Tetragonal La2CoIn8 from first principles

La2CoIn8 was derived from La2IrIn8 (P4/mmm) by replacing Ir by Co.

Structure relaxed by r2SCAN in the program VASP. Also run on that structure: AM05 (VASP). Relaxed separately: PBEsol (GPAW) and the machine-learned potential PET-OMat-S.

Computing times, on virtual CPUs of a shared Intel Xeon server
Method | k-points | One run
r2SCAN (VASP) | 7×7×3 | not given
r2SCAN (GPAW) | 7×7×3 | 18 min on 8 CPUs
PBEsol (GPAW) | 7×7×3 | 2.7 min on 6 CPUs
AM05 (VASP) | 7×7×3 | not given
r2SCAN+rVV10 (VASP) | 7×7×3 | not given
PET-OMat-S | n/a | under 1 s on 1 CPU
One run is the wall time to compute the 11-atom cell from scratch, at fixed geometry with those k-points, plus any analysis of its bands, orbitals and charges, which differs between methods.

The properties listed below are for a state with no moment on Co. The density of states is a broadened average over interpolated bands, and can be 20% or more from the value at the Fermi level itself.

Method | Formation energy (eV/atom) | Volume per atom (Å³) | Bulk modulus (GPa) | Density of states within 0.4 eV of E_F (states/eV per atom)
r2SCAN | −0.432 | 24.76 | n/a | 0.45
PBEsol | −0.404 | 23.84 | n/a | 0.47
PET-OMat-S | −0.373 | 25.30 | 56 | n/a
AM05 | n/a | n/a | n/a | 0.50

It has no band gap in r2SCAN, and the states at the Fermi level are mainly In p and Co d.

At 0 K, PET-OMat-S finds no imaginary vibration in a supercell of 44 atoms.

data_La2CoIn8
_symmetry_space_group_name_H-M 'P4/mmm'
_symmetry_Int_Tables_number 123
_cell_length_a 4.678
_cell_length_b 4.678
_cell_length_c 12.443
_cell_angle_alpha 90
_cell_angle_beta 90
_cell_angle_gamma 90
loop_
_atom_site_label
_atom_site_fract_x
_atom_site_fract_y
_atom_site_fract_z
In1 0 0.5 0
In2 0 0.5 0.3856
In3 0.5 0.5 0.1948
La1 0 0 0.1962
Co1 0 0 0.5